Relaxed structures: MgZn2O3

The amount of Ga in MgZn2O3 was varied, by putting it in place of one Zn atom (site 3 of 4) in cells of 36, 24 and 12 atoms. In each cell the atoms and the lattice relaxed.

MgZn2O3 (Cm), relaxed in PBEsol (VASP):
{"group": "Cm", "cell": {"a": 11.777, "b": 3.259, "c": 7.643, "beta": 104.09}, "sites": [["Mg", "2a", 0.1136, 0, 0.2202], ["Mg", "2a", 0.4442, 0, 0.8861], ["O", "2a", 0.0931, 0.5, 0.0722], ["O", "2a", 0.1498, 0.5, 0.6829], ["O", "2a", 0.2622, 0, 0.4056], ["O", "2a", 0.3172, 0, 0.016], ["O", "2a", 0.4283, 0.5, 0.7397], ["O", "2a", 0.4858, 0.5, 0.3473], ["Zn", "2a", 0.0545, 0, 0.6095], ["Zn", "2a", 0.2212, 0.5, 0.946], ["Zn", "2a", 0.279, 0.5, 0.556], ["Zn", "2a", 0.3904, 0, 0.2791]]}

Ga substituting for Zn (site 3 of 4) in MgZn2O3 (Cm), 8.33% Ga, relaxed in PBEsol (VASP):
36
Lattice="-1.9031 0 7.4282 -5.905 -4.8942 -0.0306 5.905 -4.8942 0.0306" pbc="T T T"
Zn 3.186 -6.526 0.405
Zn -2.713 -4.899 0.382
Zn 3.192 -3.258 0.412
Mg 0.444 -8.169 0.842
Mg 0.444 -4.882 0.842
Mg 0.458 -1.631 0.839
O -5.561 -4.899 1.909
O 0.344 -3.258 1.939
O 0.425 -6.526 2.002
O -2.364 -8.16 2.339
O -2.364 -4.892 2.339
O -2.465 -1.631 2.394
Zn -1.419 -6.526 2.912
Zn 4.528 -4.885 2.936
Zn -1.377 -3.272 2.906
Ga 1.77 -6.526 3.315
Zn -4.131 -4.911 3.261
Zn 1.774 -3.246 3.292
O -4.222 -6.526 4.397
O 1.68 -4.974 4.385
O -4.225 -3.183 4.355
O -1.068 -6.526 4.845
O -6.985 -4.897 4.82
O -1.08 -3.26 4.851
Zn -0.105 -8.162 5.379
Zn -0.105 -4.889 5.379
Zn -0.072 -1.631 5.364
Mg -2.821 -6.526 5.78
Mg 3.084 -4.896 5.825
Mg -2.821 -3.261 5.794
O -2.857 -8.154 6.883
O -2.857 -4.898 6.883
O -2.871 -1.631 6.898
O -5.615 -6.526 7.286
O 0.287 -4.894 7.32
O -5.618 -3.263 7.289

Ga substituting for Zn (site 3 of 4) in MgZn2O3 (Cm), 12.5% Ga, relaxed in PBEsol (VASP):
24
Lattice="-5.9151 1.6313 -0.0274 0.0012 6.5295 0.0013 1.9094 -3.2659 -7.4388" pbc="T T T"
Zn -0.814 -1.639 -7.066
Zn -0.806 1.637 -7.055
Mg -3.544 0.003 -6.636
Mg -3.563 3.252 -6.618
O -3.658 1.618 -5.529
O -3.588 4.902 -5.46
O -0.457 1.636 -5.095
O -0.551 -1.634 -5.05
Zn 0.531 0.011 -4.532
Zn 0.504 3.256 -4.513
Zn -2.225 1.628 -4.183
Ga -2.226 4.898 -4.15
O -2.324 -0.075 -3.073
O -2.322 3.336 -3.076
O -5.08 1.632 -2.612
O -5.098 4.898 -2.602
Zn -4.107 3.266 -2.089
Zn -4.107 6.527 -2.08
Mg -0.911 -0.004 -1.647
Mg -0.925 3.268 -1.627
O -0.965 1.622 -0.537
O -0.954 4.905 -0.536
O -3.712 3.264 -0.146
O -3.73 6.531 -0.134

Ga substituting for Zn (site 3 of 4) in MgZn2O3 (Cm), 25% Ga, relaxed in PBEsol (VASP):
12
Lattice="0 -3.2845 0 -5.928 1.6423 -0.01 1.9365 0 -7.4688" pbc="T T T"
Zn -0.792 -1.642 -7.097
Mg -3.531 0 -6.644
O -3.587 -1.642 -5.492
O -0.5 -1.642 -5.086
Zn 0.541 0 -4.529
Ga -2.199 -1.642 -4.174
O -2.327 0 -3.109
O -5.114 -1.642 -2.59
Zn -4.128 0 -2.081
Mg -0.924 0 -1.626
O -0.959 -1.642 -0.53
O -3.73 0 -0.133
